Relaxed structures: In4GaAlP6

One point defect at a time was put into In4GaAlP6: P vacancy (site 2 of 6); P vacancy (site 4 of 6); In vacancy (site 1 of 4). The perfect cell has 48 atoms. Its lattice was held, and the atoms relaxed.

In4GaAlP6 (P3m1), relaxed in r2SCAN:
{"group": "P3m1", "cell": {"a": 4.072, "c": 19.999}, "sites": [["Al", "1a", 0, 0, 0.5064], ["Ga", "1b", "1/3", "2/3", 0.6608], ["In", "1a", 0, 0, 0.997], ["In", "1b", "1/3", "2/3", 0.1701], ["In", "1c", "2/3", "1/3", 0.3434], ["In", "1c", "2/3", "1/3", 0.824], ["P", "1a", 0, 0, 0.1244], ["P", "1a", 0, 0, 0.6249], ["P", "1b", "1/3", "2/3", 0.2974], ["P", "1b", "1/3", "2/3", 0.7786], ["P", "1c", "2/3", "1/3", 0.4717], ["P", "1c", "2/3", "1/3", 0.9513]]}

In4GaAlP6 (P3m1), relaxed in PBEsol:
{"group": "P3m1", "cell": {"a": 4.056, "c": 19.905}, "sites": [["Al", "1a", 0, 0, 0.4938], ["Ga", "1b", "1/3", "2/3", 0.3394], ["In", "1a", 0, 0, 0.0029], ["In", "1b", "1/3", "2/3", 0.8299], ["In", "1c", "2/3", "1/3", 0.1759], ["In", "1c", "2/3", "1/3", 0.6567], ["P", "1a", 0, 0, 0.3749], ["P", "1a", 0, 0, 0.8756], ["P", "1b", "1/3", "2/3", 0.2212], ["P", "1b", "1/3", "2/3", 0.7026], ["P", "1c", "2/3", "1/3", 0.0486], ["P", "1c", "2/3", "1/3", 0.5284]]}

A neutral P vacancy (site 2 of 6) in In4GaAlP6 (P3m1), 48-atom cell, spin-polarized, relaxed in r2SCAN:
{"group": "P3m1", "cell": {"a": 8.143, "c": 19.999}, "sites": [["Al", "1b", "1/3", "2/3", 0.4986], ["Al", "3d", 0.3328, 0.1664, 0.4953], ["Ga", "1a", 0, 0, 0.3398], ["Ga", "3d", 0.5002, 0.0003, 0.3399], ["In", "1a", 0, 0, 0.8058], ["In", "1b", "1/3", "2/3", 0.0022], ["In", "1c", "2/3", "1/3", 0.1728], ["In", "1c", "2/3", "1/3", 0.6581], ["In", "3d", 0.1583, 0.3166, 0.6631], ["In", "3d", 0.1666, 0.3331, 0.1757], ["In", "3d", 0.3282, 0.1641, 0.9992], ["In", "3d", 0.5016, 0.0032, 0.8313], ["P", "1a", 0, 0, 0.2218], ["P", "1b", "1/3", "2/3", 0.378], ["P", "1b", "1/3", "2/3", 0.8752], ["P", "1c", "2/3", "1/3", 0.0433], ["P", "1c", "2/3", "1/3", 0.5296], ["P", "3d", 0.0002, 0.5001, 0.7039], ["P", "3d", 0.1647, 0.3293, 0.5327], ["P", "3d", 0.1664, 0.3329, 0.048], ["P", "3d", 0.3195, 0.1597, 0.8706], ["P", "3d", 0.3328, 0.1664, 0.3764], ["P", "3d", 0.5006, 0.0011, 0.2213]]}

A neutral P vacancy (site 2 of 6) in In4GaAlP6 (P3m1), 48-atom cell, spin-polarized, relaxed in PBEsol:
{"group": "P3m1", "cell": {"a": 8.113, "c": 19.905}, "sites": [["Al", "1b", "1/3", "2/3", 0.4992], ["Al", "3d", 0.3329, 0.1664, 0.4958], ["Ga", "1a", 0, 0, 0.34], ["Ga", "3d", 0.5002, 0.0004, 0.3401], ["In", "1a", 0, 0, 0.8037], ["In", "1b", "1/3", "2/3", 0.002], ["In", "1c", "2/3", "1/3", 0.1721], ["In", "1c", "2/3", "1/3", 0.6586], ["In", "3d", 0.1575, 0.315, 0.6636], ["In", "3d", 0.1666, 0.3331, 0.1756], ["In", "3d", 0.3276, 0.1638, 0.9989], ["In", "3d", 0.5019, 0.0037, 0.8316], ["P", "1a", 0, 0, 0.2216], ["P", "1b", "1/3", "2/3", 0.3779], ["P", "1b", "1/3", "2/3", 0.8751], ["P", "1c", "2/3", "1/3", 0.0425], ["P", "1c", "2/3", "1/3", 0.53], ["P", "3d", 0.0008, 0.5004, 0.7041], ["P", "3d", 0.1646, 0.3292, 0.5331], ["P", "3d", 0.1665, 0.3329, 0.0478], ["P", "3d", 0.3175, 0.1587, 0.8702], ["P", "3d", 0.3328, 0.1664, 0.3763], ["P", "3d", 0.5007, 0.0014, 0.221]]}

A neutral P vacancy (site 4 of 6) in In4GaAlP6 (P3m1), 48-atom cell, spin-polarized, relaxed in r2SCAN:
47
Lattice="4.0715 -7.0521 0 -8.1431 0 0 0 0 -19.9989" pbc="T T T"
P -0.015 -7.027 -17.515
P 4.057 -7.038 -17.511
P -2.048 -3.514 -17.492
P 2.013 -3.517 -17.505
In -4.092 -4.688 -16.582
In -6.121 -1.159 -16.59
In -2.055 -1.153 -16.586
In -0.019 -4.682 -16.538
P -4.112 -4.669 -14.029
P -0.052 -4.636 -13.963
P -6.14 -1.132 -14.036
P -2.071 -1.125 -14.031
In -2.096 -5.85 -13.067
In 1.998 -5.834 -13.083
In -4.105 -2.312 -13.119
In -0.035 -2.257 -13.048
P -4.11 -2.303 -10.554
P -2.139 -5.835 -10.486
P 1.946 -5.789 -10.505
P -0.057 -2.172 -10.459
Al -0.085 -7.006 -9.88
Al -2.042 -3.47 -9.86
Al 1.957 -3.422 -9.877
Al 3.925 -6.86 -9.513
P 0.024 -7.045 -7.517
P 2.04 -3.581 -7.525
P -2.046 -3.546 -7.514
Ga -4.051 -4.931 -7.071
Ga -1.967 -1.19 -6.935
Ga -0.032 -4.684 -6.767
Ga -5.697 -1.437 -6.663
P -4.048 -4.809 -4.622
P -1.988 -1.202 -4.537
P 0.03 -4.741 -4.423
P -6.059 -1.23 -4.401
In -2.032 -5.891 -3.554
In 2.091 -5.924 -3.559
In -3.983 -2.472 -3.592
In 0.001 -2.389 -3.539
P -2.035 -5.892 -0.997
P 2.044 -5.891 -1.004
P -4.051 -2.387 -1.008
P 0.005 -2.361 -0.985
In 2.044 -3.54 -0.069
In -4.066 -0.023 -0.087
In 0.001 -0.008 -0.062
In -2.024 -3.545 -0.047

A neutral P vacancy (site 4 of 6) in In4GaAlP6 (P3m1), 48-atom cell, spin-polarized, relaxed in PBEsol:
47
Lattice="4.0564 -7.026 0 -8.1129 0 0 0 0 -19.9049" pbc="T T T"
P -0.015 -6.999 -17.434
P 4.042 -7.013 -17.427
P -2.04 -3.502 -17.406
P 2.005 -3.505 -17.422
In -4.077 -4.672 -16.503
In -0.018 -4.665 -16.455
In -6.097 -1.155 -16.512
In -2.048 -1.149 -16.507
P -4.096 -4.655 -13.962
P -6.116 -1.13 -13.969
P -2.063 -1.123 -13.964
P -0.051 -4.619 -13.887
In -4.089 -2.307 -13.056
In -2.089 -5.831 -12.999
In 1.993 -5.816 -13.017
In -0.034 -2.246 -12.983
P 1.941 -5.77 -10.452
P -4.095 -2.298 -10.503
P -2.141 -5.818 -10.429
P -0.061 -2.149 -10.406
Al -0.086 -6.979 -9.843
Al -2.032 -3.459 -9.82
Al 1.944 -3.408 -9.84
Al 3.908 -6.835 -9.433
P 0.035 -7.018 -7.483
P 2.033 -3.577 -7.49
P -2.041 -3.533 -7.474
Ga -4.04 -4.919 -7.056
Ga -1.943 -1.178 -6.914
Ga -0.029 -4.668 -6.74
Ga -5.689 -1.425 -6.64
P -4.033 -4.794 -4.616
P -1.978 -1.194 -4.523
P 0.032 -4.724 -4.399
P -6.039 -1.221 -4.375
In -3.968 -2.464 -3.59
In -2.027 -5.864 -3.536
In 2.087 -5.901 -3.54
In -0.001 -2.38 -3.521
P -2.028 -5.868 -0.991
P 2.036 -5.869 -0.998
P -4.034 -2.381 -1.013
P 0.004 -2.351 -0.978
In -6.075 -3.526 -0.07
In -4.051 -0.027 -0.09
In 0.001 -0.007 -0.06
In -2.017 -3.531 -0.045

A neutral In vacancy (site 1 of 4) in In4GaAlP6 (P3m1), 48-atom cell, relaxed in r2SCAN:
{"group": "P3m1", "cell": {"a": 8.143, "c": 19.999}, "sites": [["Al", "1a", 0, 0, 0.4934], ["Al", "3d", 0.0002, 0.5001, 0.4931], ["Ga", "1c", "2/3", "1/3", 0.3367], ["Ga", "3d", 0.1664, 0.3328, 0.3379], ["In", "1b", "1/3", "2/3", 0.1753], ["In", "1b", "1/3", "2/3", 0.6586], ["In", "1c", "2/3", "1/3", 0.8316], ["In", "3d", 0.1604, 0.3208, 0.8335], ["In", "3d", 0.3317, 0.1659, 0.1707], ["In", "3d", 0.3327, 0.1664, 0.6572], ["In", "3d", 0.5033, 0.0065, 0.0054], ["P", "1a", 0, 0, 0.3746], ["P", "1a", 0, 0, 0.8891], ["P", "1b", "1/3", "2/3", 0.048], ["P", "1b", "1/3", "2/3", 0.5292], ["P", "1c", "2/3", "1/3", 0.2183], ["P", "1c", "2/3", "1/3", 0.7035], ["P", "3d", 0.0019, 0.501, 0.8767], ["P", "3d", 0.1658, 0.3316, 0.2202], ["P", "3d", 0.1661, 0.3322, 0.7046], ["P", "3d", 0.3061, 0.1531, 0.0443], ["P", "3d", 0.3333, 0.1667, 0.5284], ["P", "3d", 0.5, 0.0001, 0.3742]]}

A neutral In vacancy (site 1 of 4) in In4GaAlP6 (P3m1), 48-atom cell, relaxed in PBEsol:
{"group": "P3m1", "cell": {"a": 8.113, "c": 19.905}, "sites": [["Al", "1a", 0, 0, 0.4936], ["Al", "3d", 0.0003, 0.5002, 0.4932], ["Ga", "1c", "2/3", "1/3", 0.3354], ["Ga", "3d", 0.1664, 0.3327, 0.3376], ["In", "1b", "1/3", "2/3", 0.1747], ["In", "1b", "1/3", "2/3", 0.6598], ["In", "1c", "2/3", "1/3", 0.832], ["In", "3d", 0.1591, 0.3182, 0.835], ["In", "3d", 0.3307, 0.1654, 0.1686], ["In", "3d", 0.3324, 0.1662, 0.6576], ["In", "3d", 0.5049, 0.0099, 0.0064], ["P", "1a", 0, 0, 0.3742], ["P", "1a", 0, 0, 0.8944], ["P", "1b", "1/3", "2/3", 0.0475], ["P", "1b", "1/3", "2/3", 0.5299], ["P", "1c", "2/3", "1/3", 0.216], ["P", "1c", "2/3", "1/3", 0.7038], ["P", "3d", 0.002, 0.501, 0.8774], ["P", "3d", 0.1655, 0.3309, 0.2194], ["P", "3d", 0.1657, 0.3314, 0.7059], ["P", "3d", 0.294, 0.147, 0.042], ["P", "3d", 0.3333, 0.1666, 0.5287], ["P", "3d", 0.5002, 0.0004, 0.3736]]}
